ScCo2Mg (Cmcm)

ScCo2Mg was built from ScCo2Zn (Cmcm) by replacing Zn by Mg.

PBEsol: plane-wave DFT, gave the structure
HSE06: hybrid DFT, relaxed for itself
MACE-MPA-0: machine-learned potential, relaxed for itself
r2SCAN: meta-GGA DFT, relaxed for itself

Computing times, on virtual CPUs of a shared AMD EPYC server
Method | k-points | One run
PBEsol | 9×9×9 | 93 s on 1 CPU
r2SCAN | 9×9×9 | 62 s on 1 CPU
HSE06 | 7×7×7 | 61 s on 6 CPUs
MACE-MPA-0 | n/a | under 1 s on 1 CPU
PBEsol+DMFT (w2dynamics) | 8×8×8 | not given
One run is the wall time to compute the 8-atom cell from scratch, at fixed geometry with those k-points, plus any analysis of its bands, orbitals and charges, which differs between methods. DMFT's k-points and times are for primitive cells, which can have fewer atoms, and one run covers its bands and all the iterations of its loop.

The properties listed below are for a state with no moment on Co. HSE06 tends to make a metal's bands too wide and its moments too large, so a GGA is often nearer to measurement. The density of states is a broadened average over interpolated bands, and can be 20% or more from the value at the Fermi level itself.

data_ScCo2Mg
_symmetry_space_group_name_H-M 'Cmcm'
_symmetry_Int_Tables_number 63
_cell_length_a 6.048
_cell_length_b 8.519
_cell_length_c 4.293
_cell_angle_alpha 90
_cell_angle_beta 90
_cell_angle_gamma 90
loop_
_atom_site_label
_atom_site_fract_x
_atom_site_fract_y
_atom_site_fract_z
Sc1 0 0.1352 0.75
Co1 0.2427 0.1187 0.25
Mg1 0 0.3777 0.25

At 0 K, PBEsol finds no imaginary vibration at the zone centre.

Property | Method and value
Formation energy (eV/atom) | PBEsol gives −0.062, HSE06 gives 0.132, MACE-MPA-0 gives −0.090, r2SCAN gives 0.053
Volume per atom (Å³) | PBEsol gives 13.82, HSE06 gives 14.01, MACE-MPA-0 gives 14.62, r2SCAN gives 14.07
Bulk modulus (GPa) | PBEsol gives 117, MACE-MPA-0 gives 105, r2SCAN gives 116
Density of states within 0.4 eV of E_F (states/eV per atom) | PBEsol gives 1.10, HSE06 gives 0.43, r2SCAN gives 0.77
Shear modulus (GPa) | PBEsol gives 60, MACE-MPA-0 gives 48, r2SCAN gives 63
Debye temperature from elasticity (K) | PBEsol gives 453, MACE-MPA-0 gives 409, r2SCAN gives 464

It has no band gap in PBEsol, and the states at the Fermi level are mainly Co d. It has none in HSE06 either. Dynamical mean-field theory (PBEsol+DMFT in w2dynamics; U = 7.3 eV and J = 0.88 eV on Co d) describes the paramagnet at 600 K. Such results depend on U and J. The paramagnet is a Fermi liquid. It has a mass enhancement of 1.4 and no large unscreened d moment.